Crystal record: EuCdO2 (P6322)

The starting structure is that of BaHgO2 (P6322), with Ba replaced by Eu, and Hg replaced by Cd.

VASP relaxed the atoms and the lattice in PBE+U, with PBE PAW potentials (O, Cd, Eu), a 520 eV cutoff, Gaussian smearing of 0.05 eV, U = 6 eV on Eu f and 4×4×2 k-points along the computed cell's own vectors. The spins are collinear and spin–orbit coupling is left out, so no moment has an orbital part. An atom's moment is the part within a sphere round it, so the atoms' moments needn't add up to the cell's.

Computing times, on virtual CPUs of a shared server
Method | k-points | Work | Runs | Total CPU time
PBE+U (VASP) | 4×4×2 | 1 cell of 24 atoms, relaxed | 6 | 34 h
A total includes any relaxation, mostly from another method's geometry, and further runs for band edges, spin states, other properties or references, whose cells and meshes can differ.

A machine-learned potential finds that the relaxed structure, once disturbed, distorts and gains about 109 meV per atom or more. The PBE+U formation energy is against the pure elements, each relaxed by the same method. It includes the fitted corrections of Wang et al. (2021) that the Materials Project uses: −0.687 eV for each O. In a test on known compounds, such values lay typically 0.05 eV per atom from measured enthalpies, and over 0.18 in one case of ten. It doesn't show whether the crystal is stable against other compounds.

The crystal is hexagonal (P6322). Its 24-atom cell in extended XYZ format, in Å:
24
Lattice="6.4214 0 0 -3.2107 5.5611 0 0 0 12.5622" pbc="T T T"
O 4.294 0.114 7.634
O 1.083 5.447 4.928
O 1.163 1.785 7.634
O -2.048 3.776 4.928
O -0.965 1.9 1.353
O 4.175 3.661 7.634
O 2.246 3.661 11.209
O 5.258 1.785 11.209
O 2.048 3.776 1.353
O 0.965 1.9 4.928
O -1.083 5.447 1.353
O 2.128 0.114 11.209
Cd 3.211 3.668 9.422
Cd 4.782 0.946 9.422
Cd 0 1.893 3.141
Cd -1.572 4.615 3.141
Cd 1.572 4.615 3.141
Cd 1.639 0.946 9.422
Eu 3.211 1.854 5.974
Eu 0 3.707 12.255
Eu 0 0 0
Eu 3.211 1.854 0.307
Eu 0 3.707 6.588
Eu 0 0 6.281

Spin moments in μB, in the same order of atoms:
PBE+U: −0.03 −0.03 −0.03 −0.03 −0.03 −0.03 −0.03 −0.03 −0.03 −0.03 −0.03 −0.03 0.01 0.01 0.01 0.01 0.01 0.01 6.69 6.69 6.66 6.69 6.69 6.66

Net spin moment of the 24-atom cell: PBE+U gives 41.94 μB
Formation energy: PBE+U gives −2.063 eV/atom
Volume: PBE+U gives 18.69 Å³ per atom

In PBE+U the state given has parallel spins, and no gap or one of under 0.1 eV. Its spins started with sizes of 7 μB on Eu. The crystal was relaxed from a start with parallel spins. No other order was tried, so the true one is left open. The relaxation kept the symmetry of the atoms and their starting spins. Any distortions of under 0.02 Å were then averaged out.